Crystal record: Li2TaNbO6 (Pmm2)

This crystal was modelled from K2TaNbO6 (Pmm2; itself made from KNbO3 by substitution) by replacing K by Li.

We optimised the atoms and lattice with plane-wave PBEsol in VASP, keeping the symmetry. We then ran the hybrid PBE0@PBE (GPAW) on the result. For comparison we relaxed it with the machine-learned potential SevenNet-l3i5.

Computing times, on virtual CPUs of a shared server
Method | k-points | One run
PBEsol (VASP) | 7×4×7 | not given
PBE0@PBE (GPAW) | 4×2×4 | 5.3 min on 2 CPUs
SevenNet-l3i5 | n/a | under 1 s on 1 CPU
One run is the wall time to compute the 10-atom cell from scratch, at fixed geometry with those k-points, plus any analysis of its bands, orbitals and charges, which differs between methods.

An atom moved by 0.9 Å as the cell relaxed, so its bonds may not be those that it was built with.

Band gap (eV): PBEsol gives 1.83, PBE0@PBE gives 4.51
Formation energy (eV/atom): PBEsol gives −2.655, SevenNet-l3i5 gives −2.529
Volume per atom (Å³): PBEsol gives 12.34, SevenNet-l3i5 gives 12.94
Bulk modulus (GPa): SevenNet-l3i5 gives 117

In PBEsol the gap is indirect; the valence edge is mainly O p; the conduction edge is mainly Nb d and Ta d. mBJ in the program VASP has no result, as it failed a test of convergence.

A sample of this composition has been made, with a cell that fits R3c (Buryy et al., 2021).

At 0 K, SevenNet-l3i5 finds it unstable, with imaginary vibration in a supercell of 40 atoms (down to 59i cm⁻¹).

data_Li2TaNbO6
_symmetry_space_group_name_H-M 'Pmm2'
_symmetry_Int_Tables_number 25
_cell_length_a 3.913
_cell_length_b 7.826
_cell_length_c 4.029
_cell_angle_alpha 90
_cell_angle_beta 90
_cell_angle_gamma 90
loop_
_atom_site_label
_atom_site_fract_x
_atom_site_fract_y
_atom_site_fract_z
O1 0.5 0 0.0966
O2 0 0.2494 0.0959
O3 0 0 0.571
O4 0.5 0.5 0.0954
O5 0 0.5 0.5689
Li1 0.5 0.2482 0.2828
Nb1 0 0 0.0167
Ta1 0 0.5 0.0244